Crystal record: VTiGe2 (Cmmm)

VTiGe2 was derived from HfTiSi2 (Pmm2; itself made from TiSi by substitution) by replacing Si by Ge, then replacing Hf by V.

PBE: plane-wave DFT (GPAW), gave the structure
PET-OMAD-S: machine-learned potential, relaxed for itself
r2SCAN+rVV10: meta-GGA DFT (VASP), at the PBE geometry

Computing times, on virtual CPUs of a shared server
Method | k-points | One run
PBE (GPAW) | 12×12×5 | 73 s on 2 CPUs
r2SCAN+rVV10 (VASP) | 12×12×5 | not given
PET-OMAD-S | n/a | under 1 s on 1 CPU
One run is the wall time to compute the 4-atom cell from scratch, at fixed geometry with those k-points, plus any analysis of its bands, orbitals and charges, which differs between methods.

A machine-learned potential finds that this structure, once disturbed, distorts and gains at least 25 meV per atom. The density of states is a broadened average over interpolated bands, and can be 20% or more from the value at the Fermi level itself. PBE: This metal's phonons change too much with the k-mesh or smearing to give. The Fermi velocity is from interpolated bands, which at times puts it 10 to 20% too low.

{"space_group": "Cmmm (No. 65)", "abc_angstrom": [3.554, 4.598, 7.528], "angles": [90, 90, 90], "sites": [["Ge", "4l", 0, 0.5, 0.2427], ["Ti", "2d", 0, 0, 0.5], ["V", "2a", 0, 0, 0]]}

At 0 K, PET-OMAD-S finds it unstable, with imaginary vibration at the zone centre (down to 62i cm⁻¹).

Property | Method and value
Formation energy (eV/atom) | PBE gives −0.271, PET-OMAD-S gives −0.343
Volume per atom (Å³) | PBE gives 15.38, PET-OMAD-S gives 14.73
Density of states at E_F (states/eV per atom) | PBE gives 0.71, r2SCAN+rVV10 gives 0.64
Mean Fermi velocity (10⁵ m/s) | PBE gives 3.0, r2SCAN+rVV10 gives 3.4

It has no band gap in PBE, and the states at the Fermi level are mainly V d and Ti d.